Crystal record: BAlAsSb (R3m)

BAlAsSb was built from GaAlAsSb (R3m; itself made from AlSb by substitution) by replacing Ga by B.

Structure relaxed by PBEsol in the program ABINIT. Also run on that structure: the hybrid HSE06+D3(BJ) (VASP) and r2SCAN (VASP). Relaxed separately: the machine-learned potential PET-OMat-S.

Computing times, on virtual CPUs of a shared server
Method | k-points | One run
PBEsol (ABINIT) | 10×10×10 | 2.1 min on 8 CPUs
r2SCAN (VASP) | 10×10×10 | not given
HSE06+D3(BJ) (VASP) | 5×5×5 | not given
PET-OMat-S | n/a | under 1 s on 1 CPU
One run is the wall time to compute the 4-atom cell from scratch, at fixed geometry with those k-points, plus any analysis of its bands, orbitals and charges, which differs between methods.

Property | Method and value
Band gap (eV) | PBEsol gives 0.60, HSE06+D3(BJ) gives 1.29, r2SCAN gives 0.88
Formation energy (eV/atom) | PBEsol gives 0.053, PET-OMat-S gives 0.031
Volume per atom (Å³) | PBEsol gives 20.51, PET-OMat-S gives 21.15
Bulk modulus (GPa) | PET-OMat-S gives 76
Harmonic-mean electron mass (m_e) | r2SCAN gives 0.329
Harmonic-mean hole mass (m_e) | r2SCAN gives 0.22

In PBEsol the gap is indirect; the valence edge is mainly As p and Sb p.

At 0 K, PET-OMat-S finds no imaginary vibration in a supercell of 32 atoms. In PBEsol it is unstable against its elements.

{"space_group": "R3m (No. 160, hexagonal axes)", "abc_angstrom": [3.839, 3.839, 19.29], "angles": [90, 90, 120], "sites": [["Al", "3a", 0, 0, 0.9956], ["B", "3a", 0, 0, 0.506], ["As", "3a", 0, 0, 0.614], ["Sb", "3a", 0, 0, 0.1343]]}

Al has 3 As at 2.40 and 1 Sb at 2.68 Å; B has 1 As at 2.08 and 3 Sb at 2.34 Å.